Relaxed structures: ZrCuAl

Films of ZrCuAl with (10-10) faces were cut to different thicknesses. Each has the bulk's composition, and bare surfaces. Indices refer to the conventional cell of the ordered crystal (P-62m). The in-plane lattice was held at the bulk's, and all atoms relaxed.

ZrCuAl (P-62m), relaxed in r2SCAN+D3(BJ)-ATM:
{"group": "P-62m", "cell": {"a": 6.552, "c": 3.951}, "sites": [["Al", "3g", 0, 0.7542, 0.5], ["Cu", "1a", 0, 0, 0], ["Cu", "2d", "1/3", "2/3", 0.5], ["Zr", "3f", 0, 0.4167, 0]]}

The (10-10) surface of ZrCuAl (P-62m), 5.7 Å film, relaxed in r2SCAN:
9
Lattice="6.5739 0 0 0 3.9669 0 0 0 17.7113" pbc="T T F"
Zr 1.915 0 6.697
Cu 6.568 1.983 7.072
Al 4.092 1.983 7.381
Cu 3.322 0 8.856
Zr 5.966 0 8.856
Al 1.719 1.983 8.856
Al 4.092 1.983 10.33
Cu 6.568 1.983 10.64
Zr 1.915 0 11.014

The (10-10) surface of ZrCuAl (P-62m), 5.7 Å film, relaxed in PBEsol:
9
Lattice="6.5437 0 0 0 3.9303 0 0 0 17.7113" pbc="T T F"
Zr 1.899 0 6.717
Cu 6.536 1.965 7.06
Al 4.076 1.965 7.365
Cu 3.316 0 8.856
Zr 5.947 0 8.856
Al 1.704 1.965 8.856
Al 4.076 1.965 10.347
Cu 6.536 1.965 10.651
Zr 1.899 0 10.995

The (10-10) surface of ZrCuAl (P-62m), 5.7 Å film, relaxed in r2SCAN+D3(BJ)-ATM:
9
Lattice="6.5513 0 0 0 3.9515 0 0 0 17.7113" pbc="T T F"
Zr 1.911 0 6.691
Cu 6.546 1.976 7.068
Al 4.077 1.976 7.382
Cu 3.307 0 8.856
Zr 5.945 0 8.856
Al 1.711 1.976 8.856
Al 4.077 1.976 10.329
Cu 6.546 1.976 10.644
Zr 1.911 0 11.021

The (10-10) surface of ZrCuAl (P-62m), 11.3 Å film, relaxed in r2SCAN:
18
Lattice="6.5739 0 0 0 3.9669 0 0 0 23.3783" pbc="T T F"
Zr 1.964 0 6.689
Cu 0.005 1.983 7.015
Al 4.074 1.983 7.421
Zr 5.994 0 8.801
Cu 3.311 0 8.93
Al 1.681 1.983 8.89
Al 4.098 1.983 10.273
Cu 6.555 1.983 10.716
Zr 1.902 0 11.233
Zr 5.189 0 12.145
Cu 3.268 1.983 12.662
Al 0.811 1.983 13.105
Cu 0.024 0 14.448
Al 4.967 1.983 14.488
Zr 2.707 0 14.577
Al 0.787 1.983 15.957
Cu 3.292 1.983 16.363
Zr 5.251 0 16.69

The (10-10) surface of ZrCuAl (P-62m), 11.3 Å film, relaxed in PBEsol:
18
Lattice="6.5437 0 0 0 3.9303 0 0 0 23.3783" pbc="T T F"
Zr 1.94 0 6.723
Cu 0.001 1.965 7.025
Al 4.058 1.965 7.42
Zr 5.966 0 8.813
Cu 3.299 0 8.941
Al 1.666 1.965 8.907
Al 4.088 1.965 10.285
Cu 6.528 1.965 10.723
Zr 1.902 0 11.23
Zr 5.174 0 12.149
Cu 3.256 1.965 12.655
Al 0.817 1.965 13.093
Cu 0.027 0 14.438
Al 4.938 1.965 14.471
Zr 2.694 0 14.565
Al 0.786 1.965 15.959
Cu 3.273 1.965 16.353
Zr 5.212 0 16.655

The (10-10) surface of ZrCuAl (P-62m), 11.3 Å film, relaxed in r2SCAN+D3(BJ)-ATM:
18
Lattice="6.5513 0 0 0 3.9515 0 0 0 23.3783" pbc="T T F"
Zr 1.96 0 6.691
Cu 0.007 1.976 7.021
Al 4.062 1.976 7.431
Zr 5.974 0 8.81
Cu 3.296 0 8.938
Al 1.674 1.976 8.897
Al 4.083 1.976 10.276
Cu 6.531 1.976 10.72
Zr 1.893 0 11.236
Zr 5.168 0 12.142
Cu 3.256 1.976 12.659
Al 0.807 1.976 13.102
Cu 0.021 0 14.44
Al 4.95 1.976 14.481
Zr 2.698 0 14.568
Al 0.787 1.976 15.947
Cu 3.283 1.976 16.357
Zr 5.236 0 16.687

The (10-10) surface of ZrCuAl (P-62m), 17.0 Å film, relaxed in r2SCAN:
27
Lattice="6.5739 0 0 0 3.9669 0 0 0 29.0453" pbc="T T F"
Zr 1.977 0 6.654
Cu 0.019 1.983 6.987
Al 4.085 1.983 7.395
Zr 6.003 0 8.778
Cu 3.318 0 8.899
Al 1.689 1.983 8.864
Al 4.111 1.983 10.243
Cu 6.572 1.983 10.711
Zr 1.906 0 11.19
Zr 5.193 0 12.123
Cu 3.263 1.983 12.632
Al 0.784 1.983 13.117
Zr 2.712 0 14.523
Cu 6.546 0 14.523
Al 4.937 1.983 14.523
Al 0.784 1.983 15.928
Cu 3.263 1.983 16.413
Zr 5.193 0 16.922
Zr 1.906 0 17.855
Cu 6.572 1.983 18.334
Al 4.111 1.983 18.802
Cu 3.318 0 20.146
Al 1.689 1.983 20.181
Zr 6.003 0 20.267
Al 4.085 1.983 21.65
Cu 0.019 1.983 22.058
Zr 1.977 0 22.391

The (10-10) surface of ZrCuAl (P-62m), 17.0 Å film, relaxed in PBEsol:
27
Lattice="6.5437 0 0 0 3.9303 0 0 0 29.0453" pbc="T T F"
Zr 1.951 0 6.705
Cu 0.014 1.965 7.013
Al 4.069 1.965 7.41
Zr 5.973 0 8.806
Cu 3.305 0 8.926
Al 1.672 1.965 8.896
Al 4.1 1.965 10.271
Cu 6.543 1.965 10.733
Zr 1.903 0 11.201
Zr 5.175 0 12.143
Cu 3.251 1.965 12.641
Al 0.788 1.965 13.116
Zr 2.697 0 14.523
Cu 6.521 0 14.523
Al 4.908 1.965 14.523
Al 0.788 1.965 15.93
Cu 3.251 1.965 16.404
Zr 5.175 0 16.902
Zr 1.903 0 17.844
Cu 6.543 1.965 18.313
Al 4.1 1.965 18.775
Cu 3.305 0 20.12
Al 1.672 1.965 20.149
Zr 5.973 0 20.24
Al 4.069 1.965 21.635
Cu 0.014 1.965 22.032
Zr 1.951 0 22.34

The (10-10) surface of ZrCuAl (P-62m), 17.0 Å film, relaxed in r2SCAN+D3(BJ)-ATM:
27
Lattice="6.5513 0 0 0 3.9515 0 0 0 29.0453" pbc="T T F"
Zr 1.973 0 6.668
Cu 0.021 1.976 7.004
Al 4.074 1.976 7.416
Zr 5.983 0 8.797
Cu 3.305 0 8.917
Al 1.683 1.976 8.882
Al 4.095 1.976 10.257
Cu 6.548 1.976 10.724
Zr 1.898 0 11.203
Zr 5.174 0 12.132
Cu 3.251 1.976 12.639
Al 0.78 1.976 13.122
Zr 2.702 0 14.523
Cu 6.523 0 14.523
Al 4.92 1.976 14.523
Al 0.78 1.976 15.923
Cu 3.251 1.976 16.407
Zr 5.174 0 16.913
Zr 1.898 0 17.842
Cu 6.548 1.976 18.321
Al 4.095 1.976 18.789
Cu 3.305 0 20.128
Zr 5.983 0 20.248
Al 1.683 1.976 20.164
Al 4.074 1.976 21.63
Cu 0.021 1.976 22.041
Zr 1.973 0 22.378

The (10-10) surface of ZrCuAl (P-62m), 22.7 Å film, relaxed in r2SCAN:
36
Lattice="6.5739 0 0 0 3.9669 0 0 0 34.7122" pbc="T T F"
Zr 1.978 0 6.64
Cu 0.021 1.983 6.974
Al 4.087 1.983 7.382
Zr 6.005 0 8.765
Cu 3.32 0 8.884
Al 1.691 1.983 8.851
Al 4.112 1.983 10.231
Cu 0 1.983 10.698
Zr 1.909 0 11.175
Zr 5.197 0 12.109
Cu 3.273 1.983 12.622
Al 0.795 1.983 13.1
Zr 2.725 0 14.502
Cu 6.558 0 14.504
Al 4.946 1.983 14.51
Al 0.793 1.983 15.905
Cu 3.273 1.983 16.409
Zr 5.194 0 16.884
Zr 1.908 0 17.828
Cu 6.56 1.983 18.303
Al 4.08 1.983 18.807
Cu 3.271 0 20.208
Zr 6.012 0 20.21
Al 1.659 1.983 20.202
Al 4.082 1.983 21.612
Cu 6.56 1.983 22.09
Zr 1.91 0 22.604
Zr 5.196 0 23.537
Cu 3.287 1.983 24.014
Al 0.825 1.983 24.482
Cu 0.034 0 25.828
Zr 2.718 0 25.947
Al 4.978 1.983 25.861
Al 0.8 1.983 27.33
Cu 3.308 1.983 27.739
Zr 5.265 0 28.072

The (10-10) surface of ZrCuAl (P-62m), 22.7 Å film, relaxed in PBEsol:
36
Lattice="6.5437 0 0 0 3.9303 0 0 0 34.7122" pbc="T T F"
Zr 1.952 0 6.706
Cu 0.015 1.965 7.014
Al 4.07 1.965 7.41
Zr 5.975 0 8.807
Cu 3.308 0 8.925
Al 1.674 1.965 8.897
Al 4.101 1.965 10.272
Cu 0.001 1.965 10.734
Zr 1.905 0 11.2
Zr 5.179 0 12.142
Cu 3.259 1.965 12.645
Al 0.798 1.965 13.114
Zr 2.709 0 14.516
Cu 6.531 0 14.519
Al 4.916 1.965 14.524
Al 0.796 1.965 15.92
Cu 3.259 1.965 16.414
Zr 5.173 0 16.88
Zr 1.901 0 17.832
Cu 6.531 1.965 18.299
Al 4.067 1.965 18.792
Cu 3.259 0 20.194
Zr 5.981 0 20.196
Al 1.644 1.965 20.189
Al 4.07 1.965 21.599
Cu 6.531 1.965 22.068
Zr 1.907 0 22.57
Zr 5.177 0 23.512
Cu 3.273 1.965 23.978
Al 0.829 1.965 24.44
Cu 0.036 0 25.788
Al 4.946 1.965 25.815
Zr 2.703 0 25.905
Al 0.798 1.965 27.302
Cu 3.287 1.965 27.698
Zr 5.224 0 28.007

The (10-10) surface of ZrCuAl (P-62m), 22.7 Å film, relaxed in r2SCAN+D3(BJ)-ATM:
36
Lattice="6.5513 0 0 0 3.9515 0 0 0 34.7122" pbc="T T F"
Zr 1.974 0 6.664
Cu 0.023 1.976 7.001
Al 4.076 1.976 7.412
Zr 5.986 0 8.795
Cu 3.307 0 8.912
Al 1.686 1.976 8.879
Al 4.097 1.976 10.254
Cu 0 1.976 10.722
Zr 1.902 0 11.198
Zr 5.178 0 12.127
Cu 3.261 1.976 12.638
Al 0.791 1.976 13.115
Zr 2.715 0 14.513
Cu 6.535 0 14.513
Al 4.929 1.976 14.519
Al 0.79 1.976 15.91
Cu 3.261 1.976 16.412
Zr 5.176 0 16.885
Zr 1.9 0 17.827
Cu 6.537 1.976 18.3
Al 4.065 1.976 18.803
Cu 3.259 0 20.199
Zr 5.991 0 20.2
Al 1.653 1.976 20.193
Al 4.067 1.976 21.597
Cu 6.537 1.976 22.074
Zr 1.903 0 22.585
Zr 5.177 0 23.515
Cu 3.275 1.976 23.991
Al 0.821 1.976 24.458
Cu 0.032 0 25.8
Al 4.961 1.976 25.834
Zr 2.71 0 25.917
Al 0.801 1.976 27.3
Cu 3.299 1.976 27.711
Zr 5.25 0 28.048
